Relaxed structures: SnTeS4

Biaxial strain was applied to SnTeS4 in the (100) plane. Positive strain is tensile. Indices refer to the conventional cell of the ordered crystal (P-1). The atoms and the rest of the lattice relaxed, so that the only stress is the imposed one.

SnTeS4 (P-1), relaxed in r2SCAN+D3(BJ) (VASP):
{"group": "P-1", "cell": {"a": 8.228, "b": 8.264, "c": 9.776, "alpha": 91.4, "beta": 114.08, "gamma": 106.09}, "sites": [["S", "2i", 0.0638, 0.7128, 0.5908], ["S", "2i", 0.0832, 0.2247, 0.1138], ["S", "2i", 0.1772, 0.634, 0.2809], ["S", "2i", 0.1926, 0.161, 0.7886], ["S", "2i", 0.2879, 0.0789, 0.468], ["S", "2i", 0.3135, 0.59, 0.9699], ["S", "2i", 0.4295, 0.5142, 0.6634], ["S", "2i", 0.451, 0.0447, 0.1536], ["Sn", "2i", 0.1273, 0.4357, 0.6947], ["Sn", "2i", 0.3796, 0.3165, 0.0648], ["Te", "2i", 0.1324, 0.9454, 0.1907], ["Te", "2i", 0.3628, 0.7994, 0.5574]]}

SnTeS4 (P-1), relaxed in rev-vdW-DF2 (VASP):
{"group": "P-1", "cell": {"a": 8.224, "b": 8.233, "c": 9.8, "alpha": 91.68, "beta": 114.01, "gamma": 105.87}, "sites": [["S", "2i", 0.0551, 0.7147, 0.5923], ["S", "2i", 0.0701, 0.2306, 0.0997], ["S", "2i", 0.1803, 0.6419, 0.2766], ["S", "2i", 0.1961, 0.1608, 0.7832], ["S", "2i", 0.3038, 0.0966, 0.4746], ["S", "2i", 0.3127, 0.5944, 0.9683], ["S", "2i", 0.4383, 0.5201, 0.662], ["S", "2i", 0.4437, 0.0357, 0.1484], ["Sn", "2i", 0.127, 0.4386, 0.6894], ["Sn", "2i", 0.377, 0.3164, 0.0623], ["Te", "2i", 0.1244, 0.9366, 0.187], ["Te", "2i", 0.3732, 0.8096, 0.5629]]}

SnTeS4 (P-1), -1% biaxial strain in the (100) plane, relaxed in r2SCAN+D3(BJ) (VASP):
{"group": "P-1", "cell": {"a": 8.181, "b": 8.246, "c": 9.678, "alpha": 113.91, "beta": 91.39, "gamma": 105.94}, "sites": [["S", "2i", 0.0107, 0.928, 0.1611], ["S", "2i", 0.0935, 0.8162, 0.4711], ["S", "2i", 0.1328, 0.6734, 0.7764], ["S", "2i", 0.2153, 0.5648, 0.0917], ["S", "2i", 0.2717, 0.4174, 0.3871], ["S", "2i", 0.3419, 0.3094, 0.7117], ["S", "2i", 0.4182, 0.2104, 0.0303], ["S", "2i", 0.4572, 0.0479, 0.3453], ["Sn", "2i", 0.0632, 0.3723, 0.8054], ["Sn", "2i", 0.1824, 0.1204, 0.4332], ["Te", "2i", 0.3018, 0.8642, 0.058], ["Te", "2i", 0.4416, 0.6291, 0.6892]]}

SnTeS4 (P-1), -1% biaxial strain in the (100) plane, relaxed in rev-vdW-DF2 (VASP):
{"group": "P-1", "cell": {"a": 8.151, "b": 8.245, "c": 9.702, "alpha": 113.77, "beta": 91.68, "gamma": 105.7}, "sites": [["S", "2i", 0.0176, 0.937, 0.1603], ["S", "2i", 0.0968, 0.8141, 0.4697], ["S", "2i", 0.139, 0.6795, 0.7758], ["S", "2i", 0.2173, 0.5566, 0.0934], ["S", "2i", 0.2667, 0.429, 0.3991], ["S", "2i", 0.3416, 0.3052, 0.7177], ["S", "2i", 0.3999, 0.1948, 0.0245], ["S", "2i", 0.4674, 0.0582, 0.3526], ["Sn", "2i", 0.0612, 0.3729, 0.8105], ["Sn", "2i", 0.1836, 0.123, 0.4373], ["Te", "2i", 0.3094, 0.8732, 0.0623], ["Te", "2i", 0.4369, 0.6245, 0.6869]]}

SnTeS4 (P-1), -0.5% biaxial strain in the (100) plane, relaxed in r2SCAN+D3(BJ) (VASP):
{"group": "P-1", "cell": {"a": 8.223, "b": 8.239, "c": 9.727, "alpha": 114.01, "beta": 91.39, "gamma": 106.02}, "sites": [["S", "2i", 0.0123, 0.9285, 0.1622], ["S", "2i", 0.0918, 0.815, 0.4706], ["S", "2i", 0.1333, 0.6752, 0.7786], ["S", "2i", 0.214, 0.5643, 0.0913], ["S", "2i", 0.2735, 0.4169, 0.3864], ["S", "2i", 0.3405, 0.3085, 0.7115], ["S", "2i", 0.4198, 0.2113, 0.0312], ["S", "2i", 0.4562, 0.0483, 0.3457], ["Sn", "2i", 0.0637, 0.3726, 0.8052], ["Sn", "2i", 0.1829, 0.1204, 0.4341], ["Te", "2i", 0.3004, 0.8635, 0.0576], ["Te", "2i", 0.4436, 0.6308, 0.69]]}

SnTeS4 (P-1), -0.5% biaxial strain in the (100) plane, relaxed in rev-vdW-DF2 (VASP):
{"group": "P-1", "cell": {"a": 8.192, "b": 8.237, "c": 9.751, "alpha": 113.9, "beta": 91.68, "gamma": 105.79}, "sites": [["S", "2i", 0.0187, 0.9378, 0.1612], ["S", "2i", 0.0958, 0.8135, 0.469], ["S", "2i", 0.1406, 0.6797, 0.7758], ["S", "2i", 0.216, 0.5557, 0.0929], ["S", "2i", 0.2679, 0.4298, 0.4001], ["S", "2i", 0.3403, 0.3046, 0.7172], ["S", "2i", 0.4016, 0.1947, 0.0244], ["S", "2i", 0.4659, 0.0574, 0.3521], ["Sn", "2i", 0.0611, 0.3729, 0.8106], ["Sn", "2i", 0.1835, 0.123, 0.4375], ["Te", "2i", 0.3097, 0.8736, 0.0627], ["Te", "2i", 0.4361, 0.6241, 0.6867]]}

SnTeS4 (P-1), +0.5% biaxial strain in the (100) plane, relaxed in r2SCAN+D3(BJ) (VASP):
{"group": "P-1", "cell": {"a": 8.214, "b": 8.305, "c": 9.825, "alpha": 91.39, "beta": 114.38, "gamma": 106.09}, "sites": [["S", "2i", 0.0598, 0.7119, 0.5887], ["S", "2i", 0.0763, 0.2257, 0.1045], ["S", "2i", 0.1701, 0.6389, 0.2723], ["S", "2i", 0.1917, 0.1617, 0.7907], ["S", "2i", 0.2929, 0.077, 0.4729], ["S", "2i", 0.3157, 0.5919, 0.9684], ["S", "2i", 0.4318, 0.5124, 0.6645], ["S", "2i", 0.4574, 0.048, 0.1572], ["Sn", "2i", 0.1292, 0.4393, 0.6935], ["Sn", "2i", 0.3798, 0.3199, 0.0677], ["Te", "2i", 0.122, 0.9306, 0.1857], ["Te", "2i", 0.3683, 0.8085, 0.5625]]}

SnTeS4 (P-1), +0.5% biaxial strain in the (100) plane, relaxed in rev-vdW-DF2 (VASP):
{"group": "P-1", "cell": {"a": 8.212, "b": 8.275, "c": 9.849, "alpha": 91.68, "beta": 114.11, "gamma": 105.93}, "sites": [["S", "2i", 0.0542, 0.7133, 0.5917], ["S", "2i", 0.0694, 0.2293, 0.0988], ["S", "2i", 0.1806, 0.6433, 0.2769], ["S", "2i", 0.1968, 0.162, 0.7838], ["S", "2i", 0.3031, 0.0947, 0.4744], ["S", "2i", 0.3119, 0.5932, 0.9675], ["S", "2i", 0.4391, 0.5213, 0.663], ["S", "2i", 0.4449, 0.0373, 0.1491], ["Sn", "2i", 0.127, 0.4386, 0.6894], ["Sn", "2i", 0.377, 0.3165, 0.0621], ["Te", "2i", 0.1241, 0.9361, 0.187], ["Te", "2i", 0.3733, 0.81, 0.5632]]}

SnTeS4 (P-1), +1% biaxial strain in the (100) plane, relaxed in r2SCAN+D3(BJ) (VASP):
{"group": "P-1", "cell": {"a": 8.2, "b": 8.347, "c": 9.874, "alpha": 91.4, "beta": 114.37, "gamma": 106.18}, "sites": [["S", "2i", 0.0554, 0.7102, 0.5879], ["S", "2i", 0.0687, 0.229, 0.0923], ["S", "2i", 0.1663, 0.644, 0.2686], ["S", "2i", 0.1937, 0.1648, 0.7903], ["S", "2i", 0.3025, 0.0786, 0.4813], ["S", "2i", 0.315, 0.5919, 0.9654], ["S", "2i", 0.4385, 0.5136, 0.6674], ["S", "2i", 0.4568, 0.0492, 0.1562], ["Sn", "2i", 0.1322, 0.4425, 0.6903], ["Sn", "2i", 0.3804, 0.3226, 0.0679], ["Te", "2i", 0.1118, 0.9166, 0.1814], ["Te", "2i", 0.3758, 0.8183, 0.568]]}

SnTeS4 (P-1), +1% biaxial strain in the (100) plane, relaxed in rev-vdW-DF2 (VASP):
{"group": "P-1", "cell": {"a": 8.199, "b": 8.316, "c": 9.898, "alpha": 91.68, "beta": 114.21, "gamma": 105.99}, "sites": [["S", "2i", 0.0533, 0.712, 0.591], ["S", "2i", 0.0688, 0.2279, 0.0981], ["S", "2i", 0.1811, 0.6448, 0.2774], ["S", "2i", 0.1975, 0.1632, 0.7845], ["S", "2i", 0.3022, 0.0927, 0.474], ["S", "2i", 0.311, 0.592, 0.9668], ["S", "2i", 0.4399, 0.5224, 0.6641], ["S", "2i", 0.446, 0.0389, 0.1497], ["Sn", "2i", 0.127, 0.4386, 0.6894], ["Sn", "2i", 0.377, 0.3166, 0.0619], ["Te", "2i", 0.124, 0.9359, 0.187], ["Te", "2i", 0.3733, 0.8102, 0.5635]]}

SnTeS4 (P-1), +1% biaxial strain in the (100) plane, other dimensions held, relaxed in r2SCAN+D3(BJ) (VASP):
{"group": "P-1", "cell": {"a": 8.249, "b": 8.347, "c": 9.874, "alpha": 91.39, "beta": 114.27, "gamma": 106.22}, "sites": [["S", "2i", 0.0572, 0.7107, 0.5877], ["S", "2i", 0.0707, 0.2294, 0.0931], ["S", "2i", 0.1632, 0.6423, 0.2673], ["S", "2i", 0.192, 0.1642, 0.7908], ["S", "2i", 0.3028, 0.0774, 0.4812], ["S", "2i", 0.3166, 0.5923, 0.966], ["S", "2i", 0.4367, 0.5117, 0.6672], ["S", "2i", 0.4577, 0.0503, 0.1574], ["Sn", "2i", 0.1327, 0.443, 0.6907], ["Sn", "2i", 0.3811, 0.3232, 0.0688], ["Te", "2i", 0.1105, 0.9148, 0.1808], ["Te", "2i", 0.3757, 0.8182, 0.5678]]}

SnTeS4 (P-1), +1% biaxial strain in the (100) plane, other dimensions held, relaxed in rev-vdW-DF2 (VASP):
{"group": "P-1", "cell": {"a": 8.245, "b": 8.316, "c": 9.898, "alpha": 91.68, "beta": 114.2, "gamma": 105.99}, "sites": [["S", "2i", 0.0551, 0.7126, 0.591], ["S", "2i", 0.0707, 0.2282, 0.0991], ["S", "2i", 0.1793, 0.6436, 0.277], ["S", "2i", 0.196, 0.1627, 0.7847], ["S", "2i", 0.3027, 0.092, 0.4738], ["S", "2i", 0.3124, 0.5924, 0.9672], ["S", "2i", 0.4381, 0.5211, 0.6638], ["S", "2i", 0.4454, 0.039, 0.1501], ["Sn", "2i", 0.1272, 0.4386, 0.6898], ["Sn", "2i", 0.3773, 0.3167, 0.0624], ["Te", "2i", 0.1241, 0.9358, 0.1868], ["Te", "2i", 0.3728, 0.8096, 0.5631]]}
